Relaxed structures: HfN

Biaxial strain was applied to HfN in the (110) plane. Positive strain is tensile. The atoms and the rest of the lattice relaxed, so that the only stress is the imposed one.

HfN (F-43m), relaxed in PBEsol (GPAW):
{"group": "F-43m", "cell": {"a": 4.879}, "sites": [["Hf", "4a", 0, 0, 0], ["N", "4d", 0.25, 0.25, 0.75]]}

HfN (F-43m), -1% biaxial strain in the (110) plane, relaxed in PBEsol (GPAW):
{"group": "Imm2", "cell": {"a": 3.415, "b": 3.483, "c": 4.83}, "sites": [["Hf", "2a", 0, 0, 0.002], ["N", "2b", 0, 0.5, 0.248]]}

HfN (F-43m), +1% biaxial strain in the (110) plane, relaxed in PBEsol (GPAW):
{"group": "Imm2", "cell": {"a": 3.42, "b": 3.484, "c": 4.928}, "sites": [["Hf", "2a", 0, 0, 0.0017], ["N", "2b", 0, 0.5, 0.2483]]}

HfN (F-43m), +2% biaxial strain in the (110) plane, relaxed in PBEsol (GPAW):
{"group": "Imm2", "cell": {"a": 3.393, "b": 3.519, "c": 4.976}, "sites": [["Hf", "2a", 0, 0, 0.0031], ["N", "2b", 0, 0.5, 0.2469]]}

HfN (F-43m), +2% biaxial strain in the (110) plane, other dimensions held, relaxed in PBEsol (GPAW):
{"group": "Imm2", "cell": {"a": 3.45, "b": 3.519, "c": 4.976}, "sites": [["Hf", "2a", 0, 0, 0.0017], ["N", "2b", 0, 0.5, 0.2483]]}
